Relaxed structures: AgCu2Al

In AgCu2Al, every Al atom was replaced by Ti, Ni or Sn. Each began in the structure of AgCu2Al, and the atoms and the lattice relaxed within its symmetry.

AgCu2Al (F-43m), unstable to distortion according to a learned potential, relaxed in revPBE (GPAW):
{"group": "F-43m", "cell": {"a": 6.147}, "sites": [["Ag", "4c", 0.25, 0.25, 0.25], ["Al", "4a", 0, 0, 0], ["Cu", "4b", 0, 0, 0.5], ["Cu", "4d", 0.25, 0.25, 0.75]]}

AgCu2Ti (F-43m), unstable to distortion according to a learned potential, relaxed in revPBE (GPAW):
{"group": "F-43m", "cell": {"a": 6.212}, "sites": [["Ag", "4c", 0.25, 0.25, 0.25], ["Cu", "4b", 0, 0, 0.5], ["Cu", "4d", 0.25, 0.25, 0.75], ["Ti", "4a", 0, 0, 0]]}

AgCu2Ti (F-43m), unstable to distortion according to a learned potential, relaxed in LDA (CP2K):
{"group": "F-43m", "cell": {"a": 6.008}, "sites": [["Ag", "4c", 0.25, 0.25, 0.25], ["Cu", "4b", 0, 0, 0.5], ["Cu", "4d", 0.25, 0.25, 0.75], ["Ti", "4a", 0, 0, 0]]}

AgCu2Ni (F-43m), unstable to distortion according to a learned potential, relaxed in revPBE (GPAW):
{"group": "F-43m", "cell": {"a": 6.007}, "sites": [["Ag", "4c", 0.25, 0.25, 0.25], ["Cu", "4b", 0, 0, 0.5], ["Cu", "4d", 0.25, 0.25, 0.75], ["Ni", "4a", 0, 0, 0]]}

AgCu2Ni (F-43m), unstable to distortion according to a learned potential, relaxed in LDA (CP2K):
{"group": "F-43m", "cell": {"a": 5.798}, "sites": [["Ag", "4c", 0.25, 0.25, 0.25], ["Cu", "4b", 0, 0, 0.5], ["Cu", "4d", 0.25, 0.25, 0.75], ["Ni", "4a", 0, 0, 0]]}

AgCu2Sn (F-43m), unstable to distortion according to a learned potential, relaxed in PBE (VASP):
{"group": "F-43m", "cell": {"a": 6.413}, "sites": [["Ag", "4c", 0.25, 0.25, 0.25], ["Cu", "4b", 0, 0, 0.5], ["Cu", "4d", 0.25, 0.25, 0.75], ["Sn", "4a", 0, 0, 0]]}

AgCu2Sn (F-43m), unstable to distortion according to a learned potential, relaxed in revPBE (GPAW):
{"group": "F-43m", "cell": {"a": 6.469}, "sites": [["Ag", "4c", 0.25, 0.25, 0.25], ["Cu", "4b", 0, 0, 0.5], ["Cu", "4d", 0.25, 0.25, 0.75], ["Sn", "4a", 0, 0, 0]]}

AgCu2Ni (F-43m), held on the lattice of AgCu2Al, spin-polarized, relaxed in PBE (VASP):
{"group": "F-43m", "cell": {"a": 6.093}, "sites": [["Ag", "4c", 0.25, 0.25, 0.25], ["Cu", "4b", 0, 0, 0.5], ["Cu", "4d", 0.25, 0.25, 0.75], ["Ni", "4a", 0, 0, 0]]}

AgCu2Ni (F-43m), held on the lattice of AgCu2Al, spin-polarized, relaxed in revPBE (GPAW):
{"group": "F-43m", "cell": {"a": 6.147}, "sites": [["Ag", "4c", 0.25, 0.25, 0.25], ["Cu", "4b", 0, 0, 0.5], ["Cu", "4d", 0.25, 0.25, 0.75], ["Ni", "4a", 0, 0, 0]]}

AgCu2Ni (F-43m), held on the lattice of AgCu2Al, spin-polarized, relaxed in LDA (CP2K):
{"group": "F-43m", "cell": {"a": 5.949}, "sites": [["Ag", "4c", 0.25, 0.25, 0.25], ["Cu", "4b", 0, 0, 0.5], ["Cu", "4d", 0.25, 0.25, 0.75], ["Ni", "4a", 0, 0, 0]]}
